Relaxed structures: Zn3SSeTe

In Zn3SSeTe, every Zn atom was replaced by Mg or Cd. Each began in the structure of Zn3SSeTe, and the atoms and the lattice relaxed within its symmetry.

Cd3SSeTe (P3m1), relaxed in PBEsol (Quantum ESPRESSO):
{"group": "P3m1", "cell": {"a": 4.338, "c": 10.674}, "sites": [["Cd", "1a", 0, 0, 0.3417], ["Cd", "1b", "1/3", "2/3", 0.0159], ["Cd", "1c", "2/3", "1/3", 0.6441], ["S", "1a", 0, 0, 0.5789], ["Se", "1b", "1/3", "2/3", 0.2613], ["Te", "1c", "2/3", "1/3", 0.908]]}
